Relaxed structures: CaSiO3

In CaSiO3, one Ca atom in 8 was replaced by Sb, Ba or Lu. All runs used one cell of 40 atoms, in which the atoms and the lattice relaxed.

Sb substituting for Ca in CaSiO3 (Pm-3m), 1 in 8, spin-polarized, relaxed in r2SCAN (doubtful: the cell's symmetry or starting geometry may have kept it from a lower structure):
{"group": "Pm-3m", "cell": {"a": 7.181}, "sites": [["Ca", "1b", 0.5, 0.5, 0.5], ["Ca", "3c", 0, 0.5, 0.5], ["Ca", "3d", 0, 0, 0.5], ["O", "12i", 0, 0.2552, 0.2552], ["O", "12j", 0.2515, 0.2515, 0.5], ["Sb", "1a", 0, 0, 0], ["Si", "8g", 0.2523, 0.2523, 0.2523]]}

Sb substituting for Ca in CaSiO3 (Pm-3m), 1 in 8, spin-polarized, relaxed in PBEsol (doubtful: the cell's symmetry or starting geometry may have kept it from a lower structure):
{"group": "Pm-3m", "cell": {"a": 7.182}, "sites": [["Ca", "1b", 0.5, 0.5, 0.5], ["Ca", "3c", 0, 0.5, 0.5], ["Ca", "3d", 0, 0, 0.5], ["O", "12i", 0, 0.2545, 0.2545], ["O", "12j", 0.2513, 0.2513, 0.5], ["Sb", "1a", 0, 0, 0], ["Si", "8g", 0.2521, 0.2521, 0.2521]]}

Sb substituting for Ca in CaSiO3 (Pm-3m), 1 in 8, spin-polarized, relaxed in r2SCAN+D3(BJ) (doubtful: the cell's symmetry or starting geometry may have kept it from a lower structure):
{"group": "Pm-3m", "cell": {"a": 7.156}, "sites": [["Ca", "1b", 0.5, 0.5, 0.5], ["Ca", "3c", 0, 0.5, 0.5], ["Ca", "3d", 0, 0, 0.5], ["O", "12i", 0, 0.2553, 0.2553], ["O", "12j", 0.2515, 0.2515, 0.5], ["Sb", "1a", 0, 0, 0], ["Si", "8g", 0.2522, 0.2522, 0.2522]]}

Ba substituting for Ca in CaSiO3 (Pm-3m), 1 in 8, relaxed in r2SCAN:
{"group": "Pm-3m", "cell": {"a": 7.201}, "sites": [["Ba", "1a", 0, 0, 0], ["Ca", "1b", 0.5, 0.5, 0.5], ["Ca", "3c", 0, 0.5, 0.5], ["Ca", "3d", 0, 0, 0.5], ["O", "12i", 0, 0.2573, 0.2573], ["O", "12j", 0.2524, 0.2524, 0.5], ["Si", "8g", 0.2535, 0.2535, 0.2535]]}

Ba substituting for Ca in CaSiO3 (Pm-3m), 1 in 8, relaxed in PBEsol:
{"group": "Pm-3m", "cell": {"a": 7.196}, "sites": [["Ba", "1a", 0, 0, 0], ["Ca", "1b", 0.5, 0.5, 0.5], ["Ca", "3c", 0, 0.5, 0.5], ["Ca", "3d", 0, 0, 0.5], ["O", "12i", 0, 0.2571, 0.2571], ["O", "12j", 0.2522, 0.2522, 0.5], ["Si", "8g", 0.2532, 0.2532, 0.2532]]}

Ba substituting for Ca in CaSiO3 (Pm-3m), 1 in 8, relaxed in r2SCAN+D3(BJ):
{"group": "Pm-3m", "cell": {"a": 7.177}, "sites": [["Ba", "1a", 0, 0, 0], ["Ca", "1b", 0.5, 0.5, 0.5], ["Ca", "3c", 0, 0.5, 0.5], ["Ca", "3d", 0, 0, 0.5], ["O", "12i", 0, 0.2573, 0.2573], ["O", "12j", 0.2523, 0.2523, 0.5], ["Si", "8g", 0.2534, 0.2534, 0.2534]]}

Lu substituting for Ca in CaSiO3 (Pm-3m), 1 in 8, spin-polarized, relaxed in r2SCAN:
{"group": "Pm-3m", "cell": {"a": 7.173}, "sites": [["Ca", "1b", 0.5, 0.5, 0.5], ["Ca", "3c", 0, 0.5, 0.5], ["Ca", "3d", 0, 0, 0.5], ["Lu", "1a", 0, 0, 0], ["O", "12i", 0, 0.2462, 0.2462], ["O", "12j", 0.2493, 0.2493, 0.5], ["Si", "8g", 0.251, 0.251, 0.251]]}

Lu substituting for Ca in CaSiO3 (Pm-3m), 1 in 8, spin-polarized, relaxed in PBEsol:
{"group": "Pm-3m", "cell": {"a": 7.191}, "sites": [["Ca", "1b", 0.5, 0.5, 0.5], ["Ca", "3c", 0, 0.5, 0.5], ["Ca", "3d", 0, 0, 0.5], ["Lu", "1a", 0, 0, 0], ["O", "12i", 0, 0.2457, 0.2457], ["O", "12j", 0.2491, 0.2491, 0.5], ["Si", "8g", 0.2509, 0.2509, 0.2509]]}

Lu substituting for Ca in CaSiO3 (Pm-3m), 1 in 8, spin-polarized, relaxed in r2SCAN+D3(BJ):
{"group": "Pm-3m", "cell": {"a": 7.149}, "sites": [["Ca", "1b", 0.5, 0.5, 0.5], ["Ca", "3c", 0, 0.5, 0.5], ["Ca", "3d", 0, 0, 0.5], ["Lu", "1a", 0, 0, 0], ["O", "12i", 0, 0.2463, 0.2463], ["O", "12j", 0.2493, 0.2493, 0.5], ["Si", "8g", 0.251, 0.251, 0.251]]}
